Relaxed structures: CdZnTe2

In CdZnTe2, one Cd atom in 8 (site 1 of 2) was replaced by Al or In. All runs used one cell of 32 atoms, in which the atoms and the lattice relaxed.

Al substituting for Cd (site 1 of 2) in CdZnTe2 (P3m1), 1 in 8, relaxed in PBEsol (VASP):
{"group": "P3m1", "cell": {"a": 8.879, "c": 14.522}, "sites": [["Al", "1a", 0, 0, 0.2586], ["Cd", "1b", "1/3", "2/3", 0.9906], ["Cd", "3d", 0.0056, 0.5028, 0.2636], ["Cd", "3d", 0.3305, 0.1653, 0.9977], ["Te", "1a", 0, 0, 0.4441], ["Te", "1a", 0, 0, 0.9226], ["Te", "1b", "1/3", "2/3", 0.1842], ["Te", "1b", "1/3", "2/3", 0.692], ["Te", "3d", 0.0019, 0.5009, 0.4546], ["Te", "3d", 0.3232, 0.1616, 0.1934], ["Te", "3d", 0.3322, 0.1661, 0.687], ["Te", "3d", 0.5019, 0.0037, 0.9242], ["Zn", "1a", 0, 0, 0.74], ["Zn", "1b", "1/3", "2/3", 0.511], ["Zn", "3d", 0.335, 0.1675, 0.5051], ["Zn", "3d", 0.5008, 0.0017, 0.741]]}

In substituting for Cd (site 1 of 2) in CdZnTe2 (P3m1), 1 in 8, spin-polarized, relaxed in PBEsol (VASP):
{"group": "P3m1", "cell": {"a": 8.888, "c": 14.67}, "sites": [["Cd", "1b", "1/3", "2/3", 0.9967], ["Cd", "3d", 0.0029, 0.5015, 0.2643], ["Cd", "3d", 0.3355, 0.1678, 0.9928], ["In", "1a", 0, 0, 0.2588], ["Te", "1a", 0, 0, 0.458], ["Te", "1a", 0, 0, 0.9235], ["Te", "1b", "1/3", "2/3", 0.1879], ["Te", "1b", "1/3", "2/3", 0.6884], ["Te", "3d", 0.0023, 0.5011, 0.922], ["Te", "3d", 0.3336, 0.1668, 0.6898], ["Te", "3d", 0.3433, 0.1717, 0.1849], ["Te", "3d", 0.5001, 0.0001, 0.4544], ["Zn", "1a", 0, 0, 0.7425], ["Zn", "1b", "1/3", "2/3", 0.5084], ["Zn", "3d", 0.0007, 0.5004, 0.7417], ["Zn", "3d", 0.3352, 0.1676, 0.5096]]}
